Computed properties of Mg2Cd2CaZnSe6 (Cm)

Mg2Cd2CaZnSe6 was built from MgCdZnO3 (Cm; itself made from ZnO by substitution) by replacing 50% of the Zn by Ca in an ordered pattern, then replacing O by Se.

Method
r2SCAN: meta-GGA DFT (our DFT code), gave the structure
HSE06@PBE: hybrid DFT (GPAW), at the r2SCAN geometry
PBEsol: plane-wave DFT (our DFT code), relaxed for itself

Computing times, on virtual CPUs of a shared Intel Xeon (Granite Rapids) server
Method | k-points | One run
r2SCAN (our DFT code) | 6×6×3 | 3.3 min on 2 CPUs
PBEsol (our DFT code) | 6×6×3 | 1.8 min on 1 CPU
r2SCAN+D3(BJ)-ATM (our DFT code) | 6×6×3 | 3.6 min on 2 CPUs
HSE06@PBE (GPAW) | 3×3×2 | not given
One run is the wall time to compute the 12-atom cell from scratch, at fixed geometry with those k-points, plus any analysis of its bands, orbitals and charges, which differs between methods.

Properties
Property | r2SCAN | HSE06@PBE | PBEsol
Band gap (eV) | 2.04 | 2.36 | 1.45
Formation energy (eV/atom) | −1.193 | n/a | −0.968
Volume per atom (Å³) | 27.89 | n/a | 27.39
Mean static permittivity | 8.3 | n/a | 8.9
Bulk modulus (GPa) | n/a | n/a | 47
Harmonic-mean electron mass (m_e) | 0.181 | n/a | 0.145

In r2SCAN the gap is direct; the valence edge is mainly Se p; the conduction edge is mainly Se s and Cd s.

Stability
At 0 K, r2SCAN finds no imaginary vibration at the zone centre.

Structure
Monoclinic, Cm (No. 8), with a = 15.942 Å, b = 4.278 Å, c = 10.174 Å, β = 105.3°
Se 2a (0.2580, 0, 0.3949), 2a (0.9864, 0, 0.3557), 2a (0.9337, 0, 0.7505), 2a (0.6430, 0, 0.6650), 2a (0.5872, 0, 0.0747), 2a (0.3353, 0, 0.0111)
Mg 2a (0.1032, 0, 0.2238), 2a (0.0509, 0, 0.6125)
Ca 2a (0.7229, 0, 0.9439)
Zn 2a (0.4498, 0, 0.8916)
Cd 2a (0.3896, 0, 0.2792), 2a (0.7795, 0, 0.5578)